Relaxed structures: AlIn3As4

In AlIn3As4, every As atom was replaced by N, P or Bi. Each began in the structure of AlIn3As4, and the atoms and the lattice relaxed within its symmetry.

AlIn3N4 (P-43m), relaxed in PBE (VASP):
{"group": "P-43m", "cell": {"a": 4.88}, "sites": [["Al", "1a", 0, 0, 0], ["In", "3c", 0, 0.5, 0.5], ["N", "4e", 0.2287, 0.2287, 0.2287]]}

AlIn3P4 (P-43m), held on the lattice of AlIn3As4, relaxed in PBE (VASP):
{"group": "P-43m", "cell": {"a": 6.067}, "sites": [["Al", "1a", 0, 0, 0], ["In", "3c", 0, 0.5, 0.5], ["P", "4e", 0.2385, 0.2385, 0.2385]]}
